Relaxed structures: ZrNi2Sb

In ZrNi2Sb, every Zr atom was replaced by Sc, Ti or Hf. Each began in the structure of ZrNi2Sb, and the atoms and the lattice relaxed within its symmetry.

ZrNi2Sb (Fm-3m), unstable to distortion according to a learned potential, relaxed in PBEsol (Quantum ESPRESSO):
{"group": "Fm-3m", "cell": {"a": 6.237}, "sites": [["Ni", "8c", 0.25, 0.25, 0.25], ["Sb", "4a", 0, 0, 0], ["Zr", "4b", 0, 0, 0.5]]}

ZrNi2Sb (Fm-3m), unstable to distortion according to a learned potential, relaxed in LDA (VASP):
{"group": "Fm-3m", "cell": {"a": 6.188}, "sites": [["Ni", "8c", 0.25, 0.25, 0.25], ["Sb", "4a", 0, 0, 0], ["Zr", "4b", 0, 0, 0.5]]}

ScNi2Sb (Fm-3m), relaxed in LDA (VASP):
{"group": "Fm-3m", "cell": {"a": 6.114}, "sites": [["Ni", "8c", 0.25, 0.25, 0.25], ["Sb", "4a", 0, 0, 0], ["Sc", "4b", 0, 0, 0.5]]}

TiNi2Sb (Fm-3m), unstable to distortion according to a learned potential, relaxed in PBEsol (Quantum ESPRESSO):
{"group": "Fm-3m", "cell": {"a": 6.048}, "sites": [["Ni", "8c", 0.25, 0.25, 0.25], ["Sb", "4a", 0, 0, 0], ["Ti", "4b", 0, 0, 0.5]]}

TiNi2Sb (Fm-3m), unstable to distortion according to a learned potential, relaxed in LDA (VASP):
{"group": "Fm-3m", "cell": {"a": 5.996}, "sites": [["Ni", "8c", 0.25, 0.25, 0.25], ["Sb", "4a", 0, 0, 0], ["Ti", "4b", 0, 0, 0.5]]}

HfNi2Sb (Fm-3m), relaxed in LDA (VASP):
{"group": "Fm-3m", "cell": {"a": 6.153}, "sites": [["Hf", "4b", 0, 0, 0.5], ["Ni", "8c", 0.25, 0.25, 0.25], ["Sb", "4a", 0, 0, 0]]}

TiNi2Sb (Fm-3m), held on the lattice of ZrNi2Sb, spin-polarized, relaxed in PBEsol (Quantum ESPRESSO):
{"group": "Fm-3m", "cell": {"a": 6.237}, "sites": [["Ni", "8c", 0.25, 0.25, 0.25], ["Sb", "4a", 0, 0, 0], ["Ti", "4b", 0, 0, 0.5]]}

TiNi2Sb (Fm-3m), held on the lattice of ZrNi2Sb, spin-polarized, relaxed in LDA (VASP):
{"group": "Fm-3m", "cell": {"a": 6.188}, "sites": [["Ni", "8c", 0.25, 0.25, 0.25], ["Sb", "4a", 0, 0, 0], ["Ti", "4b", 0, 0, 0.5]]}
